In5Ga3Al2Sb10 (Pm)

In5Ga3Al2Sb10 was built from Ga4AlSb5 (R3m; itself made from GaSb by substitution) by replacing 62.5% of the Ga by In in an ordered pattern.

VASP relaxed the cell in r2SCAN, with PBE PAW potentials (Al, Ga_d, In_d, Sb), a 450 eV cutoff, Gaussian smearing of 0.02 eV. That geometry also served for the hybrid HSE06 (VASP). A copy was also relaxed with PBE (VASP).

Computing times, on virtual CPUs of a shared server
Method | k-points | One run
r2SCAN (VASP) | 5×3×1 | not given
r2SCAN (GPAW) | 5×3×1 | 36 min on 8 CPUs
PBE (VASP) | 5×3×1 | not given
r2SCAN+D3(BJ) (VASP) | 5×3×1 | not given
HSE06 (VASP) | 3×2×1 | not given
One run is the wall time to compute the 20-atom cell from scratch, at fixed geometry with those k-points, plus any analysis of its bands, orbitals and charges, which differs between methods.

The crystal is monoclinic (Pm). Its primitive cell in fractional coordinates:
a, b, c = 4.503, 7.779, 18.491 Å; α, β, γ = 98.12°, 90°, 90°
Al 0.5 0.8994 0.2037
Al 0 0.4045 0.2018
In 0 0.9963 0.0045
In 0.5 0.5028 0.0015
In 0.5 0.1 0.7982
In 0.5 0.6995 0.598
In 0.5 0.299 0.3983
Ga 0 0.5959 0.7969
Ga 0 0.1993 0.5979
Ga 0 0.804 0.3989
Sb 0.5 0.149 0.9515
Sb 0 0.6453 0.9428
Sb 0 0.2575 0.7438
Sb 0.5 0.7387 0.752
Sb 0 0.8608 0.5449
Sb 0.5 0.3383 0.5517
Sb 0.5 0.9385 0.3493
Sb 0 0.4647 0.3481
Sb 0 0.0529 0.1601
Sb 0.5 0.5537 0.156

At 0 K, the machine-learned potential PET-OMAD-S finds no imaginary vibration in a supercell of 40 atoms. Its r2SCAN energy of mixing from Ga4AlSb5 and In4AlSb5 in the Cm structure is +10 meV/atom.

Property | Method and value
Band gap (eV) | r2SCAN gives 0.25, HSE06 gives 0.62, PBE gives 0.00
Formation energy (eV/atom) | r2SCAN gives −0.221, PBE gives −0.123
Volume per atom (Å³) | r2SCAN gives 32.06, PBE gives 33.28

The r2SCAN gap is so narrow that the bands may be crossed or inverted. Local-orbital PBE in the program CP2K has no result, as its relaxation didn't settle in 14 steps.